Relaxed structures: MoB

Biaxial strain was applied to MoB in the (100) plane. Positive strain is tensile. The atoms and the rest of the lattice relaxed, so that the only stress is the imposed one.

MoB (Cmcm), relaxed in vdW-DF3-opt2 (Quantum ESPRESSO):
{"group": "Cmcm", "cell": {"a": 3.148, "b": 8.499, "c": 3.076}, "sites": [["B", "4c", 0, 0.4403, 0.75], ["Mo", "4c", 0, 0.1449, 0.75]]}

MoB (Cmcm), relaxed in revTPSS (VASP):
{"group": "Cmcm", "cell": {"a": 3.141, "b": 8.486, "c": 3.078}, "sites": [["B", "4c", 0, 0.4398, 0.75], ["Mo", "4c", 0, 0.1445, 0.75]]}

MoB (Cmcm), relaxed in HSEsol (our DFT code):
{"group": "Cmcm", "cell": {"a": 3.113, "b": 8.401, "c": 3.062}, "sites": [["B", "4c", 0, 0.4394, 0.75], ["Mo", "4c", 0, 0.1446, 0.75]]}

MoB (Cmcm), +1.2% biaxial strain in the (100) plane, relaxed in r2SCAN (our DFT code):
{"group": "Cmcm", "cell": {"a": 3.121, "b": 8.598, "c": 3.12}, "sites": [["B", "4c", 0, 0.4407, 0.75], ["Mo", "4c", 0, 0.1442, 0.75]]}

MoB (Cmcm), +1.2% biaxial strain in the (100) plane, relaxed in PBEsol (our DFT code):
{"group": "Cmcm", "cell": {"a": 3.105, "b": 8.561, "c": 3.106}, "sites": [["B", "4c", 0, 0.4404, 0.25], ["Mo", "4c", 0, 0.1445, 0.25]]}

MoB (Cmcm), +1.2% biaxial strain in the (100) plane, relaxed in revTPSS (VASP):
{"group": "Cmcm", "cell": {"a": 3.115, "b": 8.588, "c": 3.114}, "sites": [["B", "4c", 0, 0.4402, 0.75], ["Mo", "4c", 0, 0.1444, 0.75]]}

MoB (Cmcm), +1.2% biaxial strain in the (100) plane, relaxed in HSE06 (our DFT code):
{"group": "Cmcm", "cell": {"a": 3.104, "b": 8.539, "c": 3.111}, "sites": [["B", "4c", 0, 0.44, 0.25], ["Mo", "4c", 0, 0.1444, 0.25]]}

MoB (Cmcm), +1.2% biaxial strain in the (100) plane, relaxed in HSEsol (our DFT code):
{"group": "Cmcm", "cell": {"a": 3.088, "b": 8.502, "c": 3.099}, "sites": [["B", "4c", 0, 0.4398, 0.25], ["Mo", "4c", 0, 0.1446, 0.25]]}

MoB (Cmcm), +2.4% biaxial strain in the (100) plane, relaxed in r2SCAN (our DFT code):
{"group": "Cmcm", "cell": {"a": 3.098, "b": 8.7, "c": 3.157}, "sites": [["B", "4c", 0, 0.441, 0.25], ["Mo", "4c", 0, 0.144, 0.25]]}

MoB (Cmcm), +2.4% biaxial strain in the (100) plane, relaxed in PBEsol (our DFT code):
{"group": "Cmcm", "cell": {"a": 3.081, "b": 8.663, "c": 3.142}, "sites": [["B", "4c", 0, 0.4408, 0.25], ["Mo", "4c", 0, 0.1443, 0.25]]}

MoB (Cmcm), +2.4% biaxial strain in the (100) plane, relaxed in revTPSS (VASP):
{"group": "Cmcm", "cell": {"a": 3.09, "b": 8.69, "c": 3.151}, "sites": [["B", "4c", 0, 0.4406, 0.25], ["Mo", "4c", 0, 0.1442, 0.25]]}

MoB (Cmcm), +2.4% biaxial strain in the (100) plane, relaxed in HSE06 (our DFT code):
{"group": "Cmcm", "cell": {"a": 3.081, "b": 8.64, "c": 3.148}, "sites": [["B", "4c", 0, 0.4404, 0.25], ["Mo", "4c", 0, 0.1442, 0.25]]}

MoB (Cmcm), +2.4% biaxial strain in the (100) plane, relaxed in HSEsol (our DFT code):
{"group": "Cmcm", "cell": {"a": 3.065, "b": 8.603, "c": 3.136}, "sites": [["B", "4c", 0, 0.4402, 0.25], ["Mo", "4c", 0, 0.1444, 0.25]]}

MoB (Cmcm), +3.6% biaxial strain in the (100) plane, relaxed in r2SCAN (our DFT code):
{"group": "Cmcm", "cell": {"a": 3.076, "b": 8.802, "c": 3.194}, "sites": [["B", "4c", 0, 0.4414, 0.25], ["Mo", "4c", 0, 0.1436, 0.25]]}

MoB (Cmcm), +3.6% biaxial strain in the (100) plane, relaxed in PBEsol (our DFT code):
{"group": "Cmcm", "cell": {"a": 3.057, "b": 8.764, "c": 3.179}, "sites": [["B", "4c", 0, 0.4412, 0.25], ["Mo", "4c", 0, 0.144, 0.25]]}

MoB (Cmcm), +3.6% biaxial strain in the (100) plane, relaxed in vdW-DF3-opt2 (Quantum ESPRESSO):
{"group": "Cmcm", "cell": {"a": 3.073, "b": 8.804, "c": 3.186}, "sites": [["B", "4c", 0, 0.4415, 0.25], ["Mo", "4c", 0, 0.1444, 0.25]]}

MoB (Cmcm), +3.6% biaxial strain in the (100) plane, relaxed in revTPSS (VASP):
{"group": "Cmcm", "cell": {"a": 3.067, "b": 8.792, "c": 3.188}, "sites": [["B", "4c", 0, 0.4409, 0.25], ["Mo", "4c", 0, 0.1439, 0.25]]}

MoB (Cmcm), +3.6% biaxial strain in the (100) plane, relaxed in HSE06 (our DFT code):
{"group": "Cmcm", "cell": {"a": 3.06, "b": 8.742, "c": 3.185}, "sites": [["B", "4c", 0, 0.4407, 0.25], ["Mo", "4c", 0, 0.1439, 0.25]]}

MoB (Cmcm), +3.6% biaxial strain in the (100) plane, relaxed in HSEsol (our DFT code):
{"group": "Cmcm", "cell": {"a": 3.044, "b": 8.703, "c": 3.173}, "sites": [["B", "4c", 0, 0.4405, 0.25], ["Mo", "4c", 0, 0.1442, 0.25]]}

MoB (Cmcm), +3.6% biaxial strain in the (100) plane, relaxed in rev-vdW-DF2 (CP2K):
{"group": "Cmcm", "cell": {"a": 3.087, "b": 8.846, "c": 3.197}, "sites": [["B", "4c", 0, 0.4419, 0.25], ["Mo", "4c", 0, 0.1445, 0.25]]}

MoB (Cmcm), +3.6% biaxial strain in the (100) plane, other dimensions held, relaxed in r2SCAN (our DFT code):
{"group": "Cmcm", "cell": {"a": 3.146, "b": 8.802, "c": 3.194}, "sites": [["B", "4c", 0, 0.4414, 0.25], ["Mo", "4c", 0, 0.143, 0.25]]}

MoB (Cmcm), +3.6% biaxial strain in the (100) plane, other dimensions held, relaxed in PBEsol (our DFT code):
{"group": "Cmcm", "cell": {"a": 3.132, "b": 8.764, "c": 3.179}, "sites": [["B", "4c", 0, 0.4411, 0.25], ["Mo", "4c", 0, 0.1433, 0.25]]}

MoB (Cmcm), +3.6% biaxial strain in the (100) plane, other dimensions held, relaxed in revTPSS (VASP):
{"group": "Cmcm", "cell": {"a": 3.142, "b": 8.792, "c": 3.188}, "sites": [["B", "4c", 0, 0.4408, 0.25], ["Mo", "4c", 0, 0.1433, 0.25]]}

MoB (Cmcm), +3.6% biaxial strain in the (100) plane, other dimensions held, relaxed in HSE06 (our DFT code):
{"group": "Cmcm", "cell": {"a": 3.129, "b": 8.742, "c": 3.185}, "sites": [["B", "4c", 0, 0.4406, 0.25], ["Mo", "4c", 0, 0.1432, 0.25]]}

MoB (Cmcm), +3.6% biaxial strain in the (100) plane, other dimensions held, relaxed in HSEsol (our DFT code):
{"group": "Cmcm", "cell": {"a": 3.113, "b": 8.703, "c": 3.173}, "sites": [["B", "4c", 0, 0.4403, 0.25], ["Mo", "4c", 0, 0.1435, 0.25]]}
